Relaxed structures: Ca3Ti2O7

Hydrostatic pressure was applied to Ca3Ti2O7. The atoms and the lattice relaxed at each pressure.

Ca3Ti2O7 (Cmc21), relaxed in r2SCAN (VASP):
{"group": "Cmc2_1", "cell": {"a": 19.462, "b": 5.416, "c": 5.454}, "sites": [["Ca", "4a", 0, 0.2459, 0.0008], ["Ca", "8b", 0.1875, 0.2413, 0.0747], ["O", "4a", 0, 0.3198, 0.5525], ["O", "8b", 0.0845, 0.0385, 0.247], ["O", "8b", 0.1115, 0.4608, 0.8251], ["O", "8b", 0.1975, 0.1883, 0.5188], ["Ti", "8b", 0.0994, 0.2504, 0.5423]]}

Ca3Ti2O7 (Cmc21), relaxed in PBEsol (Quantum ESPRESSO):
{"group": "Cmc2_1", "cell": {"a": 19.272, "b": 5.385, "c": 5.445}, "sites": [["Ca", "4a", 0, 0.2457, 0.9976], ["Ca", "8b", 0.1876, 0.2416, 0.0797], ["O", "4a", 0, 0.3241, 0.5532], ["O", "8b", 0.0837, 0.04, 0.244], ["O", "8b", 0.1128, 0.4591, 0.8257], ["O", "8b", 0.1979, 0.183, 0.5148], ["Ti", "8b", 0.0998, 0.2496, 0.545]]}

Ca3Ti2O7 (Cmc21), at 5 GPa, relaxed in r2SCAN (VASP):
{"group": "Cmc2_1", "cell": {"a": 19.31, "b": 5.364, "c": 5.393}, "sites": [["Ca", "4a", 0, 0.2458, 0.0006], ["Ca", "8b", 0.1878, 0.242, 0.0736], ["O", "4a", 0, 0.3205, 0.5524], ["O", "8b", 0.0843, 0.0397, 0.2467], ["O", "8b", 0.1115, 0.4599, 0.8265], ["O", "8b", 0.198, 0.1888, 0.5202], ["Ti", "8b", 0.0994, 0.2505, 0.5411]]}

Ca3Ti2O7 (Cmc21), at 5 GPa, relaxed in PBEsol (Quantum ESPRESSO):
{"group": "Cmc2_1", "cell": {"a": 19.121, "b": 5.33, "c": 5.381}, "sites": [["Ca", "4a", 0, 0.2453, 0.9968], ["Ca", "8b", 0.1879, 0.2424, 0.0783], ["O", "4a", 0, 0.3252, 0.5538], ["O", "8b", 0.0834, 0.0414, 0.2444], ["O", "8b", 0.1128, 0.4584, 0.8276], ["O", "8b", 0.1984, 0.1834, 0.5165], ["Ti", "8b", 0.0998, 0.2499, 0.5426]]}

Ca3Ti2O7 (Cmc21), at 10 GPa, relaxed in r2SCAN (VASP):
{"group": "Cmc2_1", "cell": {"a": 19.18, "b": 5.316, "c": 5.339}, "sites": [["Ca", "4a", 0, 0.2458, 0.0003], ["Ca", "8b", 0.188, 0.2427, 0.0729], ["O", "4a", 0, 0.321, 0.5522], ["O", "8b", 0.0841, 0.041, 0.246], ["O", "8b", 0.1114, 0.459, 0.8279], ["O", "8b", 0.1984, 0.1892, 0.5214], ["Ti", "8b", 0.0995, 0.2505, 0.5402]]}

Ca3Ti2O7 (Cmc21), at 10 GPa, relaxed in PBEsol (Quantum ESPRESSO):
{"group": "Cmc2_1", "cell": {"a": 18.988, "b": 5.282, "c": 5.328}, "sites": [["Ca", "4a", 0, 0.2452, 0.996], ["Ca", "8b", 0.1882, 0.2432, 0.0778], ["O", "4a", 0, 0.326, 0.5538], ["O", "8b", 0.0832, 0.0428, 0.2438], ["O", "8b", 0.1127, 0.4574, 0.829], ["O", "8b", 0.1988, 0.1836, 0.5177], ["Ti", "8b", 0.0997, 0.2499, 0.5414]]}

Ca3Ti2O7 (Cmc21), at 20 GPa, relaxed in r2SCAN (VASP):
{"group": "Cmc2_1", "cell": {"a": 18.968, "b": 5.231, "c": 5.249}, "sites": [["Ca", "4a", 0, 0.2459, 0.999], ["Ca", "8b", 0.1884, 0.2441, 0.0727], ["O", "4a", 0, 0.3213, 0.5512], ["O", "8b", 0.0839, 0.0439, 0.2435], ["O", "8b", 0.1111, 0.4566, 0.8305], ["O", "8b", 0.1989, 0.1902, 0.5235], ["Ti", "8b", 0.0995, 0.2502, 0.5394]]}

Ca3Ti2O7 (Cmc21), at 20 GPa, relaxed in PBEsol (Quantum ESPRESSO):
{"group": "Cmc2_1", "cell": {"a": 18.77, "b": 5.195, "c": 5.239}, "sites": [["Ca", "4a", 0, 0.2451, 0.9942], ["Ca", "8b", 0.1885, 0.2449, 0.0779], ["O", "4a", 0, 0.3269, 0.553], ["O", "8b", 0.0828, 0.0458, 0.2416], ["O", "8b", 0.1126, 0.4551, 0.8316], ["O", "8b", 0.1994, 0.184, 0.5195], ["Ti", "8b", 0.0997, 0.2496, 0.5403]]}
